Relaxed structures: Ni3S2

Biaxial strain was applied to Ni3S2 in the (0001) plane. Positive strain is tensile. The atoms and the rest of the lattice relaxed, so that the only stress is the imposed one.

Ni3S2 (R32), relaxed in rev-vdW-DF2 (VASP):
{"group": "R32", "cell": {"a": 5.698, "c": 7.064}, "sites": [["Ni", "9e", 0, 0.7451, 0.5], ["S", "6c", 0, 0, 0.252]]}

Ni3S2 (R32), -3% biaxial strain in the (0001) plane, relaxed in PBE (our DFT code):
{"group": "R32", "cell": {"a": 5.551, "c": 7.313}, "sites": [["Ni", "9e", 0, 0.7418, 0.5], ["S", "6c", 0, 0, 0.2588]]}

Ni3S2 (R32), -3% biaxial strain in the (0001) plane, relaxed in rev-vdW-DF2 (VASP):
{"group": "R32", "cell": {"a": 5.527, "c": 7.238}, "sites": [["Ni", "9e", 0, 0.7431, 0.5], ["S", "6c", 0, 0, 0.2556]]}

Ni3S2 (R32), -1.5% biaxial strain in the (0001) plane, relaxed in PBE (our DFT code):
{"group": "R32", "cell": {"a": 5.637, "c": 7.215}, "sites": [["Ni", "9e", 0, 0.743, 0.5], ["S", "6c", 0, 0, 0.2566]]}

Ni3S2 (R32), -1.5% biaxial strain in the (0001) plane, relaxed in rev-vdW-DF2 (VASP):
{"group": "R32", "cell": {"a": 5.613, "c": 7.142}, "sites": [["Ni", "9e", 0, 0.7441, 0.5], ["S", "6c", 0, 0, 0.2534]]}

Ni3S2 (R32), +1.5% biaxial strain in the (0001) plane, relaxed in PBE (our DFT code):
{"group": "R32", "cell": {"a": 5.809, "c": 7.066}, "sites": [["Ni", "9e", 0, 0.745, 0.5], ["S", "6c", 0, 0, 0.2546]]}

Ni3S2 (R32), +1.5% biaxial strain in the (0001) plane, relaxed in rev-vdW-DF2 (VASP):
{"group": "R32", "cell": {"a": 5.784, "c": 6.996}, "sites": [["Ni", "9e", 0, 0.746, 0.5], ["S", "6c", 0, 0, 0.2513]]}

Ni3S2 (R32), +3% biaxial strain in the (0001) plane, relaxed in PBE (our DFT code):
{"group": "R32", "cell": {"a": 5.895, "c": 7.006}, "sites": [["Ni", "9e", 0, 0.746, 0.5], ["S", "6c", 0, 0, 0.2544]]}

Ni3S2 (R32), +3% biaxial strain in the (0001) plane, relaxed in rev-vdW-DF2 (VASP):
{"group": "R32", "cell": {"a": 5.869, "c": 6.936}, "sites": [["Ni", "9e", 0, 0.7469, 0.5], ["S", "6c", 0, 0, 0.2511]]}

Ni3S2 (R32), +3% biaxial strain in the (0001) plane, relaxed in r2SCAN (our DFT code):
{"group": "R32", "cell": {"a": 5.847, "c": 6.933}, "sites": [["Ni", "9e", 0, 0.7467, 0.5], ["S", "6c", 0, 0, 0.2538]]}

Ni3S2 (R32), +3% biaxial strain in the (0001) plane, other dimensions held, relaxed in PBE (our DFT code):
{"group": "R32", "cell": {"a": 5.895, "c": 7.135}, "sites": [["Ni", "9e", 0, 0.7452, 0.5], ["S", "6c", 0, 0, 0.2577]]}

Ni3S2 (R32), +3% biaxial strain in the (0001) plane, other dimensions held, relaxed in rev-vdW-DF2 (VASP):
{"group": "R32", "cell": {"a": 5.869, "c": 7.064}, "sites": [["Ni", "9e", 0, 0.746, 0.5], ["S", "6c", 0, 0, 0.2544]]}
